Computed properties of Sr2Cd3O5 (Immm)

This crystal was modelled from Sr2Zn3O5 (Immm) by replacing Zn by Cd.

How was it computed?
PBEsol: plane-wave DFT (our DFT code), gave the structure
PET-OMat-S: machine-learned potential, relaxed for itself
r2SCAN: meta-GGA DFT (our DFT code), relaxed for itself

Computing times, on virtual CPUs of a shared AMD EPYC server
Method | k-points | One run
PBEsol (our DFT code) | 9×9×9 | 70 s on 1 CPU
r2SCAN (our DFT code) | 9×9×9 | 67 s on 1 CPU
mBEEF (VASP) | 9×9×9 | not given
HSE06 (our DFT code) | 9×9×9 | 48 s on 16 CPUs
HISS (our DFT code) | 9×9×9 | 43 s on 16 CPUs
PET-OMat-S | n/a | under 1 s on 1 CPU
One run is the wall time to compute the 10-atom cell from scratch, at fixed geometry with those k-points, plus any analysis of its bands, orbitals and charges, which differs between methods.

A machine-learned potential finds that this structure, once disturbed, distorts and gains at least 87 meV per atom. The density of states is a broadened average over interpolated bands, and can be 20% or more from the value at the Fermi level itself.

Where are the atoms?
The crystal is orthorhombic (Immm). Its primitive cell in POSCAR format:
Sr2Cd3O5
1.0
-3.3588 0 0
0 4.4834 0
1.6794 -2.2417 -9.9836
O Cd Sr
5 3 2
Direct
0 0.5 0
0.8946 0.8946 0.7891
0.1054 0.1054 0.2109
0.2074 0.7074 0.4148
0.7926 0.2926 0.5852
0 0 0
0.7862 0.7862 0.5723
0.2138 0.2138 0.4277
0.6026 0.6026 0.2051
0.3974 0.3974 0.7949

What does the calculation predict?
Property | PBEsol | PET-OMat-S | r2SCAN
Formation energy (eV/atom) | −1.665 | n/a | −1.832
Volume per atom (Å³) | 15.03 | 15.90 | 15.27
Density of states at E_F (states/eV per atom) | 0.09 | n/a | 0.06
Highest phonon at Γ (cm⁻¹) | 577 | 563 | 599

It has no band gap in PBEsol, and the states at the Fermi level are mainly O p.

What is known of its stability?
At 0 K, PBEsol finds it unstable, with imaginary vibration at the zone centre (down to 155i cm⁻¹).